Relaxed structures: TiCoAl4

One point defect at a time was put into TiCoAl4: Al vacancy (site 2 of 4); Al-on-Co antisite. The perfect cell has 36 atoms. Its lattice was held, and the atoms relaxed.

A neutral Al vacancy (site 2 of 4) in TiCoAl4 (Amm2), 36-atom cell, relaxed in r2SCAN:
{"group": "Imm2", "cell": {"a": 7.647, "b": 11.777, "c": 11.406}, "sites": [["Al", "2a", 0, 0, 0.5777], ["Al", "2a", 0, 0, 0.9175], ["Al", "2b", 0, 0.5, 0.0806], ["Al", "2b", 0, 0.5, 0.4266], ["Al", "2b", 0, 0.5, 0.7413], ["Al", "4c", 0.2492, 0.5, 0.2376], ["Al", "4d", 0, 0.1465, 0.083], ["Al", "4d", 0, 0.166, 0.4283], ["Al", "4d", 0, 0.1707, 0.7391], ["Al", "4d", 0, 0.3296, 0.2368], ["Al", "4d", 0, 0.3299, 0.9377], ["Al", "4d", 0, 0.3344, 0.5773], ["Al", "8e", 0.2466, 0.1611, 0.2389], ["Co", "4c", 0.2385, 0.5, 0.5965], ["Co", "8e", 0.2483, 0.1663, 0.6073], ["Ti", "4c", 0.2469, 0.5, 0.9131], ["Ti", "8e", 0.2492, 0.1669, 0.9084]]}

A neutral Al vacancy (site 2 of 4) in TiCoAl4 (Amm2), 36-atom cell, relaxed in PBEsol:
{"group": "Imm2", "cell": {"a": 7.621, "b": 11.769, "c": 11.393}, "sites": [["Al", "2a", 0, 0, 0.2575], ["Al", "2a", 0, 0, 0.5734], ["Al", "2a", 0, 0, 0.9199], ["Al", "2b", 0, 0.5, 0.0844], ["Al", "2b", 0, 0.5, 0.4225], ["Al", "4c", 0.2487, 0, 0.7622], ["Al", "4d", 0, 0.1656, 0.4231], ["Al", "4d", 0, 0.1709, 0.0609], ["Al", "4d", 0, 0.1709, 0.7637], ["Al", "4d", 0, 0.3287, 0.2606], ["Al", "4d", 0, 0.3343, 0.5718], ["Al", "4d", 0, 0.3563, 0.9172], ["Al", "8e", 0.2455, 0.3395, 0.7605], ["Co", "4c", 0.2374, 0, 0.4034], ["Co", "8e", 0.2475, 0.3336, 0.3927], ["Ti", "4c", 0.2467, 0, 0.0869], ["Ti", "8e", 0.2493, 0.3331, 0.0922]]}

A neutral Al vacancy (site 2 of 4) in TiCoAl4 (Amm2), 36-atom cell, relaxed in r2SCAN+rVV10:
{"group": "Imm2", "cell": {"a": 7.635, "b": 11.756, "c": 11.381}, "sites": [["Al", "2a", 0, 0, 0.2585], ["Al", "2a", 0, 0, 0.5735], ["Al", "2a", 0, 0, 0.9194], ["Al", "2b", 0, 0.5, 0.0825], ["Al", "2b", 0, 0.5, 0.4222], ["Al", "4c", 0.2492, 0, 0.7623], ["Al", "4d", 0, 0.1656, 0.4226], ["Al", "4d", 0, 0.1701, 0.0624], ["Al", "4d", 0, 0.1704, 0.7631], ["Al", "4d", 0, 0.3293, 0.2609], ["Al", "4d", 0, 0.3341, 0.5718], ["Al", "4d", 0, 0.3535, 0.9169], ["Al", "8e", 0.2465, 0.339, 0.761], ["Co", "4c", 0.2388, 0, 0.4038], ["Co", "8e", 0.2484, 0.3335, 0.3931], ["Ti", "4c", 0.2471, 0, 0.0868], ["Ti", "8e", 0.2492, 0.3331, 0.0914]]}

A neutral Al-on-Co antisite in TiCoAl4 (Amm2), 36-atom cell, relaxed in r2SCAN:
{"group": "Imm2", "cell": {"a": 7.647, "b": 11.777, "c": 11.406}, "sites": [["Al", "2a", 0, 0, 0.4892], ["Al", "2a", 0, 0, 0.8265], ["Al", "2b", 0, 0.5, 0.9817], ["Al", "4c", 0.2364, 0.5, 0.1697], ["Al", "4c", 0.2442, 0, 0.3289], ["Al", "4c", 0.2459, 0.5, 0.4954], ["Al", "4d", 0, 0.1668, 0.9914], ["Al", "4d", 0, 0.3343, 0.4941], ["Al", "8e", 0.2395, 0.3336, 0.3292], ["Al", "8e", 0.249, 0.167, 0.181], ["Al", "8e", 0.2496, 0.3328, 0.9888], ["Co", "2b", 0, 0.5, 0.3551], ["Co", "4d", 0, 0.1689, 0.3594], ["Co", "4d", 0, 0.3295, 0.8571], ["Ti", "2a", 0, 0, 0.1602], ["Ti", "2b", 0, 0.5, 0.6662], ["Ti", "4d", 0, 0.165, 0.6606], ["Ti", "4d", 0, 0.3319, 0.1561]]}

A neutral Al-on-Co antisite in TiCoAl4 (Amm2), 36-atom cell, relaxed in PBEsol:
{"group": "Imm2", "cell": {"a": 7.621, "b": 11.769, "c": 11.393}, "sites": [["Al", "2a", 0, 0, 0.1754], ["Al", "2a", 0, 0, 0.5107], ["Al", "2b", 0, 0.5, 0.0184], ["Al", "4c", 0.2352, 0.5, 0.8304], ["Al", "4c", 0.2442, 0, 0.6714], ["Al", "4c", 0.2466, 0.5, 0.5044], ["Al", "4d", 0, 0.1663, 0.0079], ["Al", "4d", 0, 0.3347, 0.5052], ["Al", "8e", 0.2391, 0.3339, 0.6712], ["Al", "8e", 0.2492, 0.1671, 0.8184], ["Al", "8e", 0.2496, 0.3326, 0.011], ["Co", "2b", 0, 0.5, 0.6453], ["Co", "4d", 0, 0.1694, 0.6406], ["Co", "4d", 0, 0.3291, 0.1428], ["Ti", "2a", 0, 0, 0.8393], ["Ti", "2b", 0, 0.5, 0.3338], ["Ti", "4d", 0, 0.1649, 0.3402], ["Ti", "4d", 0, 0.3316, 0.8445]]}

A neutral Al-on-Co antisite in TiCoAl4 (Amm2), 36-atom cell, relaxed in r2SCAN+rVV10:
{"group": "Imm2", "cell": {"a": 7.635, "b": 11.756, "c": 11.381}, "sites": [["Al", "2a", 0, 0, 0.1734], ["Al", "2a", 0, 0, 0.5107], ["Al", "2b", 0, 0.5, 0.0181], ["Al", "4c", 0.2364, 0.5, 0.8303], ["Al", "4c", 0.2443, 0, 0.671], ["Al", "4c", 0.2459, 0.5, 0.5045], ["Al", "4d", 0, 0.1668, 0.0085], ["Al", "4d", 0, 0.3343, 0.5059], ["Al", "8e", 0.2396, 0.3336, 0.6708], ["Al", "8e", 0.249, 0.167, 0.8191], ["Al", "8e", 0.2496, 0.3328, 0.0111], ["Co", "2b", 0, 0.5, 0.6455], ["Co", "4d", 0, 0.1689, 0.641], ["Co", "4d", 0, 0.3296, 0.1433], ["Ti", "2a", 0, 0, 0.8395], ["Ti", "2b", 0, 0.5, 0.3337], ["Ti", "4d", 0, 0.1651, 0.3394], ["Ti", "4d", 0, 0.3319, 0.8438]]}
